Relaxed structures: Sr4Ir4CdInSi2

In Sr4Ir4CdInSi2, every In atom was replaced by Al or Tl. Each began in the structure of Sr4Ir4CdInSi2, and the atoms and the lattice relaxed within its symmetry.

Sr4Ir4CdInSi2 (I4mm), relaxed in vdW-DF3-opt1 (Quantum ESPRESSO):
{"group": "I4mm", "cell": {"a": 6.135, "c": 15.04}, "sites": [["Cd", "2a", 0, 0, 0.2312], ["In", "2a", 0, 0, 0.7471], ["Ir", "8c", 0.2446, 0.2446, 0.3511], ["Si", "4b", 0, 0.5, 0.4192], ["Sr", "2a", 0, 0, 0.5028], ["Sr", "2a", 0, 0, 0.9975], ["Sr", "4b", 0, 0.5, 0.186]]}

Sr4Ir4CdInSi2 (I4mm), relaxed in r2SCAN+SOC (our DFT code):
{"group": "I4mm", "cell": {"a": 6.154, "c": 15.473}, "sites": [["Cd", "2a", 0, 0, 0.2359], ["In", "2a", 0, 0, 0.7496], ["Ir", "8c", 0.2456, 0.2456, 0.3509], ["Si", "4b", 0, 0.5, 0.4148], ["Sr", "2a", 0, 0, 0.5004], ["Sr", "2a", 0, 0, 0.9964], ["Sr", "4b", 0, 0.5, 0.1889]]}

Sr4Ir4AlCdSi2 (I4mm), relaxed in PBEsol (our DFT code):
{"group": "I4mm", "cell": {"a": 6.049, "c": 15.308}, "sites": [["Al", "2a", 0, 0, 0.7675], ["Cd", "2a", 0, 0, 0.233], ["Ir", "8c", 0.2481, 0.2481, 0.3478], ["Si", "4b", 0, 0.5, 0.4166], ["Sr", "2a", 0, 0, 0.4997], ["Sr", "2a", 0, 0, 0.9977], ["Sr", "4b", 0, 0.5, 0.1855]]}

Sr4Ir4AlCdSi2 (I4mm), relaxed in HSE06 (our DFT code):
{"group": "I4mm", "cell": {"a": 6.086, "c": 15.693}, "sites": [["Al", "2a", 0, 0, 0.7704], ["Cd", "2a", 0, 0, 0.2375], ["Ir", "8c", 0.2497, 0.2497, 0.8481], ["Si", "4b", 0, 0.5, 0.412], ["Sr", "2a", 0, 0, 0.4969], ["Sr", "2a", 0, 0, 0.9968], ["Sr", "4b", 0, 0.5, 0.1876]]}

Sr4Ir4TlCdSi2 (I4mm), relaxed in PBEsol (our DFT code):
{"group": "I4mm", "cell": {"a": 6.112, "c": 15.208}, "sites": [["Cd", "2a", 0, 0, 0.2362], ["Ir", "8c", 0.2469, 0.2469, 0.3515], ["Si", "4b", 0, 0.5, 0.4174], ["Sr", "2a", 0, 0, 0.5011], ["Sr", "2a", 0, 0, 0.9984], ["Sr", "4b", 0, 0.5, 0.1885], ["Tl", "2a", 0, 0, 0.7396]]}

Sr4Ir4TlCdSi2 (I4mm), relaxed in vdW-DF3-opt1 (Quantum ESPRESSO):
{"group": "I4mm", "cell": {"a": 6.141, "c": 15.028}, "sites": [["Cd", "2a", 0, 0, 0.2334], ["Ir", "8c", 0.2468, 0.2468, 0.3518], ["Si", "4b", 0, 0.5, 0.4196], ["Sr", "2a", 0, 0, 0.5018], ["Sr", "2a", 0, 0, 0.9988], ["Sr", "4b", 0, 0.5, 0.1874], ["Tl", "2a", 0, 0, 0.7377]]}

Sr4Ir4TlCdSi2 (I4mm), relaxed in r2SCAN+SOC (our DFT code):
{"group": "I4mm", "cell": {"a": 6.154, "c": 15.426}, "sites": [["Cd", "2a", 0, 0, 0.2377], ["Ir", "8c", 0.2479, 0.2479, 0.3516], ["Si", "4b", 0, 0.5, 0.4155], ["Sr", "2a", 0, 0, 0.5], ["Sr", "2a", 0, 0, 0.9978], ["Sr", "4b", 0, 0.5, 0.1902], ["Tl", "2a", 0, 0, 0.7402]]}

Sr4Ir4TlCdSi2 (I4mm), relaxed in HSE06 (our DFT code):
{"group": "I4mm", "cell": {"a": 6.159, "c": 15.515}, "sites": [["Cd", "2a", 0, 0, 0.2399], ["Ir", "8c", 0.2483, 0.2483, 0.352], ["Si", "4b", 0, 0.5, 0.4129], ["Sr", "2a", 0, 0, 0.4991], ["Sr", "2a", 0, 0, 0.9973], ["Sr", "4b", 0, 0.5, 0.1904], ["Tl", "2a", 0, 0, 0.7423]]}
